ZrTi2W (P4/mmm)

The starting structure is a calculated one from the Alexandria database (agm001116173).

Method
Structure relaxed by PBEsol in our DFT code. Relaxed separately: the machine-learned potential PET-OMat-S.

Computing times, on virtual CPUs of a shared AMD EPYC server
Method | k-points | One run
PBEsol (our DFT code) | 12×12×6 | 26 s on 1 CPU
r2SCAN (our DFT code) | 12×12×6 | 42 s on 1 CPU
MS-PBEl (VASP) | 12×12×6 | not given
HSE06 (our DFT code) | 10×10×5 | 25 s on 4 CPUs
HISS (our DFT code) | 10×10×5 | 33 s on 4 CPUs
PET-OMat-S | n/a | under 1 s on 1 CPU
PBEsol+DMFT (w2dynamics) | 16×16×8 | not given
One run is the wall time to compute the 4-atom cell from scratch, at fixed geometry with those k-points, plus any analysis of its bands, orbitals and charges, which differs between methods. DMFT's k-points and times are for primitive cells, which can have fewer atoms, and one run covers its bands and all the iterations of its loop.

PBEsol: This metal's shear constants change too much with the k-mesh or smearing to give. The plasma energy is the unscreened one, from the bands' slopes on the Fermi surface, which was sampled on a fine grid of its own, and not on the k-mesh. It is not the plasmon's energy, which is shifted by transitions between bands. Among metals that have been measured, Drude fits to optical data mostly come within 10% of such values for simple and noble metals. They are up to about 40% lower for transition metals and their compounds, and lower still for strongly correlated ones. The mean over directions is a root mean square. Spin-orbit coupling can matter with W: in tests on metals with 5d elements, it lowered the plasma energy by 5% typically and 17% at most. The product ρλ of resistivity and mean free path follows from the Fermi surface alone, which was sampled on a fine grid of its own, and not on the k-mesh. It assumes one mean free path λ for all electrons, and gives neither ρ nor λ by itself. The smaller it is, the less resistivity a thin film's or wire's surfaces add. As a guide to real films it is rough: among metals that have been measured, fits to resistivity against thickness match it for some, and are larger for most, at times tenfold. The mean over directions is a harmonic one, and can be far from the value in any one direction: here the values in the basal plane and along c differ by a factor of up to 1.8. Spin-orbit coupling can matter with W: in tests on W and Pt, it raised ρλ by 10 to 25%.

Properties
Method | Formation energy (eV/atom) | Volume per atom (Å³) | Drude plasma energy (mean over directions), in eV | Resistivity times mean free path, ρλ (mean over directions), in 10⁻¹⁶ Ω m²
PBEsol | 0.033 | 17.48 | 5.35 | 6.06
PET-OMat-S | 0.046 | 18.27 | n/a | n/a

It has no band gap in PBEsol, and the states at the Fermi level are mainly Ti d and Zr d. It has none in HSE06 or HISS either. Dynamical mean-field theory (PBEsol+DMFT in w2dynamics; U = 3.7 eV and J = 0.57 eV on Ti d) describes the paramagnet at 600 K. Such results depend on U and J. The paramagnet is a Fermi liquid. It has a mass enhancement of 1.1 and no large unscreened d moment.

Stability
At 0 K, PBEsol finds no imaginary vibration in a supercell of 128 atoms. In PBEsol it is unstable against its elements.

Structure
{"space_group": "P4/mmm (No. 123)", "abc_angstrom": [3.204, 3.204, 6.808], "angles": [90, 90, 90], "sites": [["Ti", "2h", 0.5, 0.5, 0.286], ["Zr", "1a", 0, 0, 0], ["W", "1b", 0, 0, 0.5]]}